Relaxed structures: ZrTiAs2Br2

In a sheet of ZrTiAs2Br2, every As atom was replaced by P, Sb or Bi. Each began in the structure of ZrTiAs2Br2, and the atoms and the in-plane lattice relaxed within its symmetry.

A sheet of ZrTiAs2Br2, relaxed in PBE (GPAW):
6
Lattice="3.5917 0 0 0 6.4444 0 0 0 16.3329" pbc="T T F"
Br 0 4.266 6.479
As 1.796 1.243 6.613
Zr 0 0 8.166
Ti 1.796 3.222 8.166
As 1.796 5.202 9.72
Br 0 2.179 9.854

A sheet of ZrTiP2Br2, relaxed in PBE (GPAW):
6
Lattice="3.6003 0 0 0 6.3341 0 0 0 16.3244" pbc="T T F"
Br 0 4.167 6.448
P 1.8 1.221 6.77
Zr 0 0 8.162
Ti 1.8 3.167 8.162
P 1.8 5.113 9.555
Br 0 2.167 9.877

A sheet of ZrTiSb2Br2, unstable to distortion according to a learned potential, relaxed in PBE (GPAW):
6
Lattice="3.3156 0 0 0 6.8083 0 0 0 16.5194" pbc="T T F"
Sb 1.658 1.385 6.237
Br 0 4.607 6.617
Zr 0 0 8.26
Ti 1.658 3.404 8.26
Br 0 2.202 9.902
Sb 1.658 5.424 10.282

A sheet of ZrTiBi2Br2, spin-polarized, unstable to distortion according to a learned potential, relaxed in PBE (GPAW):
6
Lattice="3.3522 0 0 0 6.836 0 0 0 16.5742" pbc="T T F"
Bi 1.676 1.369 6.131
Br 0 4.618 6.668
Zr 0 0 8.287
Ti 1.676 3.418 8.287
Br 0 2.218 9.906
Bi 1.676 5.467 10.443

A sheet of ZrTiSb2Br2, held on the lattice of ZrTiAs2Br2, relaxed in PBE (GPAW):
6
Lattice="3.5917 0 0 0 6.4452 0 0 0 16.3329" pbc="T T F"
Sb 1.796 1.22 6.235
Br 0 4.277 6.523
Zr 0 0 8.166
Ti 1.796 3.223 8.166
Br 0 2.168 9.81
Sb 1.796 5.225 10.097
